Relaxed structures: WRe

Biaxial strain was applied to WRe in the (100) plane. Positive strain is tensile. The atoms and the rest of the lattice relaxed, so that the only stress is the imposed one.

WRe (Cmmm), -2% biaxial strain in the (100) plane, relaxed in PBEsol (VASP):
{"group": "Cmmm", "cell": {"a": 3.191, "b": 4.347, "c": 4.307}, "sites": [["Re", "2c", 0, 0.5, 0.5], ["W", "2a", 0, 0, 0]]}

WRe (Cmmm), -2% biaxial strain in the (100) plane, relaxed in PBE (ABINIT):
{"group": "Cmmm", "cell": {"a": 3.216, "b": 4.386, "c": 4.345}, "sites": [["Re", "2c", 0, 0.5, 0.5], ["W", "2a", 0, 0, 0]]}

WRe (Cmmm), -2% biaxial strain in the (100) plane, relaxed in r2SCAN (GPAW):
{"group": "Cmmm", "cell": {"a": 3.198, "b": 4.356, "c": 4.323}, "sites": [["Re", "2c", 0, 0.5, 0.5], ["W", "2a", 0, 0, 0]]}

WRe (Cmmm), -1% biaxial strain in the (100) plane, relaxed in PBEsol (VASP):
{"group": "Cmmm", "cell": {"a": 3.151, "b": 4.391, "c": 4.351}, "sites": [["Re", "2c", 0, 0.5, 0.5], ["W", "2a", 0, 0, 0]]}

WRe (Cmmm), -1% biaxial strain in the (100) plane, relaxed in PBE (ABINIT):
{"group": "Cmmm", "cell": {"a": 3.178, "b": 4.431, "c": 4.389}, "sites": [["Re", "2c", 0, 0.5, 0.5], ["W", "2a", 0, 0, 0]]}

WRe (Cmmm), -1% biaxial strain in the (100) plane, relaxed in r2SCAN (GPAW):
{"group": "Cmmm", "cell": {"a": 3.164, "b": 4.401, "c": 4.367}, "sites": [["Re", "2c", 0, 0.5, 0.5], ["W", "2a", 0, 0, 0]]}

WRe (Cmmm), +1% biaxial strain in the (100) plane, relaxed in PBEsol (VASP):
{"group": "Cmmm", "cell": {"a": 3.081, "b": 4.48, "c": 4.439}, "sites": [["Re", "2c", 0, 0.5, 0.5], ["W", "2a", 0, 0, 0]]}

WRe (Cmmm), +1% biaxial strain in the (100) plane, relaxed in PBE (ABINIT):
{"group": "Cmmm", "cell": {"a": 3.108, "b": 4.52, "c": 4.478}, "sites": [["Re", "2c", 0, 0.5, 0.5], ["W", "2a", 0, 0, 0]]}

WRe (Cmmm), +1% biaxial strain in the (100) plane, relaxed in r2SCAN (GPAW):
{"group": "Cmmm", "cell": {"a": 3.1, "b": 4.49, "c": 4.456}, "sites": [["Re", "2c", 0, 0.5, 0.5], ["W", "2a", 0, 0, 0]]}

WRe (Cmmm), +2% biaxial strain in the (100) plane, relaxed in PBEsol (VASP):
{"group": "Cmmm", "cell": {"a": 3.045, "b": 4.524, "c": 4.483}, "sites": [["Re", "2c", 0, 0.5, 0.5], ["W", "2a", 0, 0, 0]]}

WRe (Cmmm), +2% biaxial strain in the (100) plane, relaxed in PBE (ABINIT):
{"group": "Cmmm", "cell": {"a": 3.075, "b": 4.565, "c": 4.522}, "sites": [["Re", "2c", 0, 0.5, 0.5], ["W", "2a", 0, 0, 0]]}

WRe (Cmmm), +2% biaxial strain in the (100) plane, relaxed in r2SCAN (GPAW):
{"group": "Cmmm", "cell": {"a": 3.068, "b": 4.534, "c": 4.5}, "sites": [["Re", "2c", 0, 0.5, 0.5], ["W", "2a", 0, 0, 0]]}

WRe (Cmmm), +2% biaxial strain in the (100) plane, other dimensions held, relaxed in PBEsol (VASP):
{"group": "Cmmm", "cell": {"a": 3.115, "b": 4.524, "c": 4.483}, "sites": [["Re", "2c", 0, 0.5, 0.5], ["W", "2a", 0, 0, 0]]}

WRe (Cmmm), +2% biaxial strain in the (100) plane, other dimensions held, relaxed in PBE (ABINIT):
{"group": "Cmmm", "cell": {"a": 3.142, "b": 4.565, "c": 4.522}, "sites": [["Re", "2c", 0, 0.5, 0.5], ["W", "2a", 0, 0, 0]]}

WRe (Cmmm), +2% biaxial strain in the (100) plane, other dimensions held, relaxed in r2SCAN (GPAW):
{"group": "Cmmm", "cell": {"a": 3.131, "b": 4.534, "c": 4.5}, "sites": [["Re", "2c", 0, 0.5, 0.5], ["W", "2a", 0, 0, 0]]}
